Computed properties of HfTiNbSe6 (R3)

HfTiNbSe6 was modelled from Hf2ZrSe6 (R-3; itself made from HfSe2 by substitution) by replacing Zr by Nb, then replacing 50% of the Hf by Ti in an ordered pattern.

How was it computed?
The geometry is from r2SCAN+D3(BJ) (our DFT code, 500 eV cutoff) under symmetry constraints. Values from the hybrid HSE06+D3(BJ) (our DFT code) and rVV10 (our DFT code) follow a separate relaxation.

Computing times, on virtual CPUs of a shared AMD EPYC server
Method | k-points | One run
r2SCAN+D3(BJ) (our DFT code) | 6×6×6 | 2.2 min on 1 CPU
r2SCAN+D3(BJ) (VASP) | 6×6×6 | not given
rVV10 (our DFT code) | 6×6×6 | 85 s on 1 CPU
r2SCAN (GPAW) | 6×6×6 | not given
OFR2 (VASP) | 6×6×6 | not given
HSE12s (our DFT code) | 6×6×6 | 2.3 min on 8 CPUs
HSE06+D3(BJ) (our DFT code) | 6×6×6 | 2 min on 8 CPUs
One run is the wall time to compute the 9-atom cell from scratch, at fixed geometry with those k-points, plus any analysis of its bands, orbitals and charges, which differs between methods.

HSE06+D3(BJ) (our DFT code): In tests on layered crystals, this functional made a layer's own lattice about 1% too small, and put the layers about 3% too close. HSE06+D3(BJ) tends to make a metal's bands too wide and its moments too large, so a GGA is often nearer to measurement. The density of states is a broadened average over interpolated bands, and can be 20% or more from the value at the Fermi level itself. The k-mesh alone can make changes of about 3% in the density of states, so its trend here is hardly resolved.

Where are the atoms?
The crystal is trigonal (R3). Its primitive cell in extended XYZ format, in Å:
9
Lattice="3.1099 1.7955 6.1493 -3.1099 1.7955 6.1493 0 -3.591 6.1493" pbc="T T T"
Se -1.041 1.846 7.726
Se 0.991 1.774 10.722
Se -1.078 -1.825 7.726
Se 1.04 -1.745 10.722
Se 2.12 -0.021 7.726
Se -2.032 -0.028 10.722
Nb 0 0 18.447
Ti 0 0 12.299
Hf 0 0 6.15

What is known of its stability?
At 0 K, r2SCAN+D3(BJ) finds no imaginary vibration at the zone centre. Its r2SCAN+D3(BJ) energy of mixing from Hf2NbSe6 and Ti2NbSe6 in the R-3 structure is +6 meV/atom.

What does the calculation predict?
Method | Formation energy (eV/atom) | Volume per atom (Å³) | Bulk modulus (GPa) | Density of states within 0.4 eV of E_F (states/eV per atom)
r2SCAN+D3(BJ) | −1.237 | 22.89 | n/a | 0.46
HSE06+D3(BJ) | −1.201 | 21.14 | n/a | 0.34
rVV10 | −1.018 | 23.58 | 39 | 0.51

It has no band gap in r2SCAN+D3(BJ), and the states at the Fermi level are mainly Nb d and Ti d. It has none in HSE12s or HSE06+D3(BJ) either.